Monoclinic Nb2W2Mo3 from first principles

The starting structure is a calculated one from the Alexandria database (agm005552966).

How was it computed?
Structure relaxed by r2SCAN in our DFT code. Also run on that structure: the hybrid HSE06 (our DFT code). Relaxed separately: PBEsol (our DFT code).

Computing times, on virtual CPUs of a shared AMD EPYC server
Method | k-points | One run
r2SCAN (our DFT code) | 12×12×5 | 2 min on 1 CPU
r2SCAN (VASP) | 12×12×5 | not given
PBEsol (our DFT code) | 12×12×5 | 80 s on 1 CPU
OFR2 (VASP) | 12×12×5 | not given
r2SCAN+SOC (our DFT code) | 12×12×5 | 2.2 min on 12 CPUs
HSE06 (our DFT code) | 11×11×5 | 1.9 min on 8 CPUs
HSE03+SOC (our DFT code) | 11×11×5 | 4.3 min on 16 CPUs
One run is the wall time to compute the 7-atom cell from scratch, at fixed geometry with those k-points, plus any analysis of its bands, orbitals and charges, which differs between methods.

HSE06 tends to make a metal's bands too wide and its moments too large, so a GGA is often nearer to measurement. The density of states is a broadened average over interpolated bands, and can be 20% or more from the value at the Fermi level itself.

What does the calculation predict?
Property | Method and value
Formation energy (eV/atom) | r2SCAN gives −0.078, PBEsol gives −0.079
Volume per atom (Å³) | r2SCAN gives 16.30, PBEsol gives 15.98
Bulk modulus (GPa) | PBEsol gives 263
Density of states at E_F (states/eV per atom) | r2SCAN gives 0.47, HSE06 gives 0.40, PBEsol gives 0.50
Shear modulus (GPa) | PBEsol gives 117
Debye temperature from elasticity (K) | PBEsol gives 405

It has no band gap in r2SCAN, and the states at the Fermi level are mainly Mo d, Nb d and W d. It has none in HSE06 or HSE03+SOC either.

What is known of its stability?
At 0 K, PBEsol finds no imaginary vibration at the zone centre.

Where are the atoms?
data_Nb2W2Mo3
_symmetry_space_group_name_H-M 'C2/m'
_symmetry_Int_Tables_number 12
_cell_length_a 10.112
_cell_length_b 3.19
_cell_length_c 7.143
_cell_angle_alpha 90
_cell_angle_beta 98.05
_cell_angle_gamma 90
loop_
_atom_site_label
_atom_site_fract_x
_atom_site_fract_y
_atom_site_fract_z
Nb1 0.711 0 0.1457
Mo1 0 0 0
Mo2 0.1416 0 0.4317
W1 0.4297 0 0.2891